Orthorhombic Dy3Co2Si3 from first principles

The starting structure is Materials Project mp-1212856.

Method
VASP relaxed the atoms and the lattice in PBE, with PBE PAW potentials (Si, Co, Dy_3), a 520 eV cutoff, Gaussian smearing of 0.1 eV and 7×7×2 k-points along the computed cell's own vectors. The spins are collinear and spin–orbit coupling is left out, so no moment has an orbital part. An atom's moment is the part within a sphere round it, so the atoms' moments needn't add up to the cell's. In a test, a search of spin orders like the one below ended with antiparallel spins for three in four known antiferromagnets, and with parallel ones for seven in eight ferromagnets.

Computing times, on virtual CPUs of a shared server
Method | k-points | Work | Runs | Total CPU time
PBE (VASP) | 7×7×2 | 1 cell of 16 atoms, relaxed | 9 | 7.2 h
A total includes any relaxation, mostly from another method's geometry, and further runs for band edges, spin states, other properties or references, whose cells and meshes can differ.

The 4f electrons of Dy are frozen in the core, as in Dy³⁺, so no computed moment includes theirs. By Hund's rules the free ion has 10 μB, from spin and orbit together, and a crystal's field can lower that. The PBE formation energy is against the pure elements, each relaxed by the same method, and has no fitted corrections. In a test on known compounds, such values lay typically 0.05 eV per atom from measured enthalpies, and over 0.18 in one case of ten. It doesn't show whether the crystal is stable against other compounds.

Structure
The crystal is orthorhombic, Cmcm (No. 63), with a = 4.100 Å, b = 10.401 Å, c = 13.606 Å. These and the sites are of the conventional cell, and the computed one has 16 atoms.

Element | Site | Position | Spin moment in PBE, without the 4f electrons of Dy (μB)
Si | 4c | 0, 0.3302, 1/4 | 0.00
Si | 8f | 0, 0.6213, 0.0397 | 0.01
Co | 8f | 0, 0.2132, 0.0815 | 0.46
Dy | 4c | 0, 0.6372, 1/4 | −0.02
Dy | 8f | 0, 0.0811, 0.6118 | 0.01

Results
Property | Method and value
Net spin moment of the 16-atom cell, without the 4f electrons of Dy | PBE gives 1.91 μB
Formation energy | PBE gives −0.745 eV/atom
Volume | PBE gives 18.13 Å³ per atom

In PBE the state given has parallel spins, and no gap or one of under 0.1 eV. Its spins started with sizes of 2.5 μB on Co. The crystal was first relaxed from a start with parallel spins, and two other patterns of signs were then tried at that geometry. The first state is the one given. The nearest other had antiparallel spins that cancel, and lay 2 meV per atom of Co above it. So small a difference leaves the true order open. The relaxation kept the symmetry of the atoms and their starting spins. Any distortions of under 0.02 Å were then averaged out.